Relaxed structures: Cs2PbBr4

Films of Cs2PbBr4 with (100) faces were cut to different thicknesses. Each has the bulk's composition, and bare surfaces. Indices refer to the conventional cell of the ordered crystal (C2/m). The in-plane lattice was held at the bulk's, and all atoms relaxed.

The (100) surface of Cs2PbBr4 (C2/m), 6.2 Å film, relaxed in HSE06 (our DFT code):
7
Lattice="4.6602 0.0002 0 -0.0004 9.6013 0 0 0 16.9476" pbc="T T F"
Br -0.001 7.262 6.514
Cs 0 1.153 6.612
Br 2.33 3.721 7.78
Pb 2.329 6.716 8.474
Br 2.33 0.111 9.167
Cs 0 2.678 10.335
Br -0.001 6.171 10.433

The (100) surface of Cs2PbBr4 (C2/m), 6.2 Å film, relaxed in PBEsol (VASP):
7
Lattice="4.5719 0.0002 0 -0.0004 9.448 0 0 0 16.9476" pbc="T T F"
Br -0.001 7.133 6.519
Cs 4.571 1.126 6.651
Br 2.285 3.648 7.794
Pb 2.285 6.609 8.474
Br 2.286 0.122 9.154
Cs 0 2.645 10.296
Br -0.001 6.086 10.429

The (100) surface of Cs2PbBr4 (C2/m), 6.2 Å film, relaxed in r2SCAN (our DFT code):
7
Lattice="4.6308 0.0002 0 -0.0004 9.6051 0 0 0 16.9476" pbc="T T F"
Br -0.001 7.259 6.505
Cs 0 1.16 6.612
Br 2.315 3.727 7.781
Pb 2.315 6.719 8.474
Br 2.315 0.106 9.167
Cs 0 2.673 10.335
Br -0.001 6.179 10.442

The (100) surface of Cs2PbBr4 (C2/m), 12.5 Å film, relaxed in HSE06 (our DFT code):
14
Lattice="4.6602 0.0002 0 -0.0004 9.6013 0 0 0 23.1951" pbc="T T F"
Br 4.659 7.355 6.195
Cs 4.66 1.259 6.725
Br 2.329 3.759 7.775
Pb 2.329 6.735 8.093
Br 2.33 0.044 9.198
Br 4.659 6.346 10.122
Cs 4.66 2.746 10.654
Cs 2.329 7.802 12.541
Br 2.329 4.203 13.073
Br 4.66 0.903 13.997
Pb 4.659 3.813 15.102
Br 4.659 6.79 15.42
Cs 2.329 9.289 16.47
Br 2.329 3.193 17

The (100) surface of Cs2PbBr4 (C2/m), 12.5 Å film, relaxed in PBEsol (VASP):
14
Lattice="4.5719 0.0002 0 -0.0004 9.448 0 0 0 23.1951" pbc="T T F"
Br 4.571 7.243 6.287
Cs 4.571 1.233 6.843
Br 2.285 3.676 7.895
Pb 2.285 6.634 8.184
Br 2.285 0.053 9.276
Br 4.571 6.23 10.196
Cs 4.571 2.687 10.664
Cs 2.285 7.692 12.531
Br 2.285 4.15 12.999
Br 4.571 0.879 13.919
Pb 4.571 3.746 15.011
Br 4.571 6.704 15.301
Cs 2.285 9.146 16.352
Br 2.285 3.137 16.908

The (100) surface of Cs2PbBr4 (C2/m), 12.5 Å film, relaxed in r2SCAN (our DFT code):
14
Lattice="4.6308 0.0002 0 -0.0004 9.6051 0 0 0 23.1951" pbc="T T F"
Br 4.63 7.336 6.236
Cs 4.63 1.241 6.754
Br 2.315 3.749 7.817
Pb 2.315 6.723 8.149
Br 2.315 0.034 9.238
Br 4.63 6.324 10.178
Cs 4.63 2.72 10.641
Cs 2.315 7.833 12.554
Br 2.315 4.229 13.018
Br 4.63 0.913 13.957
Pb 4.63 3.829 15.046
Br 4.63 6.803 15.378
Cs 2.314 9.312 16.441
Br 2.315 3.217 16.959

The (100) surface of Cs2PbBr4 (C2/m), 18.7 Å film, relaxed in HSE06 (our DFT code):
21
Lattice="4.6602 0.0002 0 -0.0004 9.6013 0 0 0 29.4426" pbc="T T F"
Br 4.659 7.369 6.165
Cs 4.659 1.267 6.591
Br 2.329 3.78 7.649
Pb 2.329 6.764 8.074
Br 2.329 0.078 9.098
Br 4.659 6.404 10.102
Cs 4.659 2.745 10.435
Cs 2.329 7.921 12.599
Br 2.329 4.276 12.768
Br 4.659 0.914 13.934
Pb 4.659 3.832 14.721
Br 4.659 6.749 15.509
Br 2.329 3.387 16.674
Cs 2.329 9.344 16.843
Cs 4.659 4.918 19.008
Br 4.659 1.259 19.341
Br 2.329 7.586 20.344
Pb 2.329 0.9 21.369
Br 2.329 3.883 21.794
Cs 4.659 6.397 22.851
Br 4.659 0.294 23.277

The (100) surface of Cs2PbBr4 (C2/m), 18.7 Å film, relaxed in PBEsol (VASP):
21
Lattice="4.5719 0.0002 0 -0.0004 9.448 0 0 0 29.4426" pbc="T T F"
Br 4.571 7.338 6.315
Cs 4.571 1.332 6.772
Br 2.285 3.783 7.834
Pb 2.285 6.746 8.225
Br 2.285 0.168 9.24
Br 4.571 6.362 10.242
Cs 4.571 2.753 10.529
Cs 2.285 7.832 12.662
Br 2.285 4.267 12.784
Br 4.571 0.884 13.943
Pb 4.571 3.77 14.721
Br 4.571 6.657 15.499
Br 2.285 3.274 16.659
Cs 2.285 9.157 16.781
Cs 4.571 4.788 18.914
Br 4.571 1.179 19.201
Br 2.285 7.373 20.203
Pb 2.285 0.795 21.218
Br 2.285 3.758 21.609
Cs 4.571 6.209 22.671
Br 4.571 0.203 23.127

The (100) surface of Cs2PbBr4 (C2/m), 18.7 Å film, relaxed in r2SCAN (our DFT code):
21
Lattice="4.6308 0.0002 0 -0.0004 9.6051 0 0 0 29.4426" pbc="T T F"
Br 4.63 7.361 6.211
Cs 4.63 1.263 6.65
Br 2.314 3.78 7.721
Pb 2.314 6.762 8.136
Br 2.315 0.074 9.162
Br 4.63 6.389 10.166
Cs 4.63 2.723 10.473
Cs 2.314 7.929 12.629
Br 2.314 4.299 12.764
Br 4.63 0.912 13.935
Pb 4.63 3.833 14.721
Br 4.63 6.754 15.508
Br 2.315 3.367 16.679
Cs 2.314 9.342 16.814
Cs 4.63 4.944 18.97
Br 4.63 1.278 19.276
Br 2.314 7.593 20.28
Pb 2.315 0.904 21.307
Br 2.314 3.886 21.722
Cs 4.63 6.403 22.793
Br 4.63 0.305 23.232
